Computed properties of Zr3VAu2 (Cm)

This crystal was built from Nb2Au (Fmmm) by replacing 25% of the Nb by V in an ordered pattern, then rearranging the V and Nb atoms into a pattern of space group P1, then replacing Nb by Zr.

Method
The DFT code relaxed the cell in PBEsol, with the DFT code's soft PAW datasets, plane waves to 420 eV, Gaussian smearing of 0.1 eV. A copy was also relaxed with the hybrid HSE06, the machine-learned potential PET-MAD-S 1.6 and r2SCAN.

Computing times, on virtual CPUs of a shared AMD EPYC server
Method | k-points | One run
PBEsol | 14×7×5 | 96 s on 1 CPU
r2SCAN | 14×7×5 | 2 min on 1 CPU
HSE06 | 11×6×4 | 2.5 min on 4 CPUs
PET-MAD-S 1.6 | n/a | under 1 s on 1 CPU
One run is the wall time to compute the 6-atom cell from scratch, at fixed geometry with those k-points, plus any analysis of its bands, orbitals and charges, which differs between methods.

The cell's proportions changed by 65% as it relaxed. Bulk Zr3VAu2 was computed without spin, since parallel spins gain little or nothing in it. At its relaxed geometry under PBEsol, an antiparallel start keeps its moments and ends about 10 meV per magnetic atom lower, which may be the k-mesh's error, so whether it is magnetic is left open. HSE06 tends to make a metal's bands too wide and its moments too large, so a GGA is often nearer to measurement. The density of states is a broadened average over interpolated bands, and can be 20% or more from the value at the Fermi level itself.

Structure
The crystal is monoclinic (Cm). Its primitive cell in extended XYZ format, in Å:
6
Lattice="2.2039 2.204 -0.0007 4.7301 -4.7298 -0.1327 -2.2072 0.0014 -5.3952" pbc="T T T"
V 4.779 -2.576 -2.063
Zr 2.219 -0.016 -1.577
Zr 0.082 -0.084 -3.804
Zr 2.372 -2.373 -3.596
Au 4.525 -2.322 -5.5
Au 2.572 -2.572 -0.394

Stability
At 0 K, PET-MAD-S 1.6 finds no imaginary vibration in a supercell of 12 atoms.

Properties
Property | Method and value
Formation energy (eV/atom) | PBEsol gives −0.251, HSE06 gives −0.225, PET-MAD-S 1.6 gives −0.284, r2SCAN gives −0.256
Volume per atom (Å³) | PBEsol gives 18.86, HSE06 gives 19.41, PET-MAD-S 1.6 gives 19.36, r2SCAN gives 19.48
Bulk modulus (GPa) | PET-MAD-S 1.6 gives 114
Density of states at E_F (states/eV per atom) | PBEsol gives 0.89, HSE06 gives 0.53, r2SCAN gives 0.87

It has no band gap in PBEsol, and the states at the Fermi level are mainly Zr d and V d. It has none in HSE06 either.